Relaxed structures: CdO

A uniaxial stress strained CdO along [110]. Positive strain is tensile. The atoms and the rest of the lattice relaxed, so that the only stress is the imposed one.

CdO (Fm-3m), relaxed in PBEsol (CP2K):
{"group": "Fm-3m", "cell": {"a": 4.72}, "sites": [["Cd", "4a", 0, 0, 0], ["O", "4b", 0, 0, 0.5]]}

CdO (Fm-3m), -0.8% uniaxial strain along [110], relaxed in PBE (VASP):
{"group": "Immm", "cell": {"a": 3.355, "b": 3.39, "c": 4.798}, "sites": [["Cd", "2a", 0, 0, 0], ["O", "2c", 0, 0, 0.5]]}

CdO (Fm-3m), -0.8% uniaxial strain along [110], relaxed in PBEsol (CP2K):
{"group": "Immm", "cell": {"a": 3.311, "b": 3.348, "c": 4.733}, "sites": [["Cd", "2a", 0, 0, 0], ["O", "2c", 0, 0, 0.5]]}

CdO (Fm-3m), +0.8% uniaxial strain along [110], relaxed in PBE (VASP):
{"group": "Immm", "cell": {"a": 3.374, "b": 3.409, "c": 4.767}, "sites": [["Cd", "2a", 0, 0, 0], ["O", "2c", 0, 0, 0.5]]}

CdO (Fm-3m), +0.8% uniaxial strain along [110], relaxed in PBEsol (CP2K):
{"group": "Immm", "cell": {"a": 3.328, "b": 3.364, "c": 4.708}, "sites": [["Cd", "2a", 0, 0, 0], ["O", "2c", 0, 0, 0.5]]}

CdO (Fm-3m), +1.6% uniaxial strain along [110], relaxed in PBE (VASP):
{"group": "Immm", "cell": {"a": 3.366, "b": 3.436, "c": 4.753}, "sites": [["Cd", "2a", 0, 0, 0], ["O", "2c", 0, 0, 0.5]]}

CdO (Fm-3m), +1.6% uniaxial strain along [110], relaxed in r2SCAN (VASP):
{"group": "Immm", "cell": {"a": 3.322, "b": 3.394, "c": 4.699}, "sites": [["Cd", "2a", 0, 0, 0], ["O", "2c", 0, 0, 0.5]]}

CdO (Fm-3m), +1.6% uniaxial strain along [110], relaxed in PBEsol (CP2K):
{"group": "Immm", "cell": {"a": 3.318, "b": 3.391, "c": 4.696}, "sites": [["Cd", "2a", 0, 0, 0], ["O", "2c", 0, 0, 0.5]]}

CdO (Fm-3m), +1.6% uniaxial strain along [110], other dimensions held, relaxed in PBE (VASP):
{"group": "Immm", "cell": {"a": 3.382, "b": 3.436, "c": 4.783}, "sites": [["Cd", "2a", 0, 0, 0], ["O", "2c", 0, 0, 0.5]]}

CdO (Fm-3m), +1.6% uniaxial strain along [110], other dimensions held, relaxed in PBEsol (CP2K):
{"group": "Immm", "cell": {"a": 3.338, "b": 3.391, "c": 4.72}, "sites": [["Cd", "2a", 0, 0, 0], ["O", "2c", 0, 0, 0.5]]}
